C12H14N2O2Se4 (P21/c)

C12H14N2O2Se4 was built from C12H14N2O2S4 (P21/c) by replacing S by Se.

We optimised the atoms and lattice with plane-wave HSE06+D3 in VASP, keeping the symmetry. For comparison we relaxed it with r2SCAN+D3(BJ) (our DFT code).

Computing times, on virtual CPUs of a shared AMD EPYC server
Method | k-points | One run
HSE06+D3 (VASP) | 1×2×2 | not given
r2SCAN+D3(BJ) (our DFT code) | 2×3×3 | 2.2 min on 2 CPUs
TM (VASP) | 2×3×3 | not given
DSH+SOC (our DFT code) | 1×2×2 | 3.8 min on 12 CPUs
One run is the wall time to compute the 68-atom cell from scratch, at fixed geometry with those k-points, plus any analysis of its bands, orbitals and charges, which differs between methods. One run of DSH+SOC (our DFT code) leaves out the run for its permittivity. Semilocal runs correct the energies, forces and stresses of HSE06+D3 (VASP) for a coarse k-mesh, and a single run's time leaves them out.

The formation energy's elemental references include diamond-cubic C. HSE06+D3 (VASP): In tests on layered crystals, this functional mostly had a layer's own lattice within 1%, but put the layers 2 to 3% too far apart. The HSE06+D3 k-mesh is coarse, which can put its gap about 0.1 eV off.

Band gap (eV): HSE06+D3 gives 1.83, r2SCAN+D3(BJ) gives 1.10
Formation energy (eV/atom): r2SCAN+D3(BJ) gives −0.137
Volume per atom (Å³): HSE06+D3 gives 11.99, r2SCAN+D3(BJ) gives 11.54
Harmonic-mean electron mass (m_e): r2SCAN+D3(BJ) gives 2.132

In HSE06+D3 the gap is nearly direct; the conduction edge is mainly C p, O p and Se p. The hybrid DSH+SOC in our DFT code disagrees on the band gap, giving 2.88 eV. Local-orbital LDA in the program SIESTA disagrees on the harmonic-mean electron mass, giving 2.689 m_e. The machine-learned potential MACE-MPA-0+D3(BJ) has no result, as it relaxes the parent to another structure.

At 0 K, rVV10 in our DFT code finds no imaginary vibration at the zone centre.

Monoclinic, P21/c (No. 14), with a = 14.002 Å, b = 8.397 Å, c = 7.138 Å, β = 103.7°
H 4e (0.1754, 0.634, 0.060), 4e (0.2173, 0.748, 0.272), 4e (0.8368, 0.031, 0.036), 4e (0.1246, 0.416, 0.254), 4e (0.0395, 0.744, 0.318), 4e (0.0183, 0.059, 0.166), 4e (0.0002, 0.125, 0.389)
C 4e (0.4617, 0.495, 0.423), 4e (0.3258, 0.454, 0.113), 4e (0.6311, 0.077, 0.083), 4e (0.2038, 0.627, 0.215), 4e (0.1325, 0.538, 0.308), 4e (0.0332, 0.621, 0.266)
N 4e (0.7006, 0.049, 0.254)
O 4e (0.3546, 0.838, 0.047)
Se 4e (0.4564, 0.382, 0.197), 4e (0.2527, 0.102, 0.383)